Relaxed structures: Li2TiWO6

Hydrostatic pressure was applied to Li2TiWO6. The atoms and the lattice relaxed at each pressure.

Li2TiWO6 (R3), at 3 GPa, relaxed in PBEsol (VASP):
{"group": "R3", "cell": {"a": 5.034, "c": 13.844}, "sites": [["Li", "3a", 0, 0, 0.3561], ["Li", "3a", 0, 0, 0.6421], ["O", "9b", 0.0098, 0.3729, 0.4212], ["O", "9b", 0.0431, 0.6906, 0.9112], ["Ti", "3a", 0, 0, 0.8559], ["W", "3a", 0, 0, 0.1487]]}

Li2TiWO6 (R3), at 6 GPa, relaxed in PBEsol (VASP):
{"group": "R3", "cell": {"a": 5.003, "c": 13.637}, "sites": [["Li", "3a", 0, 0, 0.3563], ["Li", "3a", 0, 0, 0.6426], ["O", "9b", 0.0112, 0.3717, 0.4201], ["O", "9b", 0.041, 0.6878, 0.912], ["Ti", "3a", 0, 0, 0.8563], ["W", "3a", 0, 0, 0.1483]]}

Li2TiWO6 (R3), at 9 GPa, relaxed in PBEsol (VASP):
{"group": "R3", "cell": {"a": 4.976, "c": 13.461}, "sites": [["Li", "3a", 0, 0, 0.3565], ["Li", "3a", 0, 0, 0.6429], ["O", "9b", 0.0124, 0.3707, 0.4193], ["O", "9b", 0.0391, 0.6854, 0.9127], ["Ti", "3a", 0, 0, 0.8566], ["W", "3a", 0, 0, 0.1479]]}
